Trigonal In7NAs3Sb3 from first principles

The starting structure is that of InAs (F-43m), with 1/7 of the As replaced by N and 3/7 of the As replaced by Sb in one ordered arrangement.

How was it computed?
We optimised the atoms and lattice with plane-wave r2SCAN in VASP, keeping the symmetry. For comparison we relaxed it with PBEsol (VASP) and the machine-learned potential MACE-MPA-0.

Computing times, on virtual CPUs of a shared Intel Xeon server
Method | k-points | One run
r2SCAN (VASP) | 8×8×8 | 7.9 min on 16 CPUs
PBEsol (VASP) | 8×8×8 | 5.9 min on 16 CPUs
HSE06 (VASP) | 4×4×4 | 1.7 h on 16 CPUs
MACE-MPA-0 | n/a | under 1 s on 1 CPU
One run is the wall time to compute the 14-atom cell from scratch, at fixed geometry with those k-points, plus any analysis of its bands, orbitals and charges, which differs between methods.

A machine-learned potential finds that this structure, once disturbed, distorts and gains at least 31 meV per atom. The density of states is a broadened average over interpolated bands, and can be 20% or more from the value at the Fermi level itself.

What does the calculation predict?
Formation energy (eV/atom): r2SCAN gives −0.125, PBEsol gives 0.031, MACE-MPA-0 gives −0.008
Volume per atom (Å³): r2SCAN gives 29.36, PBEsol gives 28.95, MACE-MPA-0 gives 30.27
Bulk modulus (GPa): MACE-MPA-0 gives 47
Density of states within 0.4 eV of E_F (states/eV per atom): r2SCAN gives 0.10, PBEsol gives 0.13

It has no band gap in r2SCAN.

What is known of its stability?
At 0 K, MACE-MPA-0 finds it unstable, with imaginary vibration in a supercell of 56 atoms (down to 95i cm⁻¹).

Where are the atoms?
The crystal is trigonal (R3m). Its primitive cell in fractional coordinates:
a, b, c = 4.35, 4.35, 25.207 Å; α, β, γ = 90°, 94.95°, 120°
N 0.4336 0.7168 0.1504
As 0.1403 0.5702 0.7105
As 0.7135 0.8567 0.5702
As 0.8483 0.4241 0.2724
In 0.6487 0.3244 0.9731
In 0.2102 0.6051 0.8154
In 0.7838 0.8919 0.6757
In 0.3568 0.1784 0.5352
In 0.9176 0.4588 0.3765
In 0.4909 0.7454 0.2363
In 0.0884 0.0442 0.1326
Sb 0.0122 0.0061 0.0183
Sb 0.5739 0.287 0.8609
Sb 0.2818 0.1409 0.4227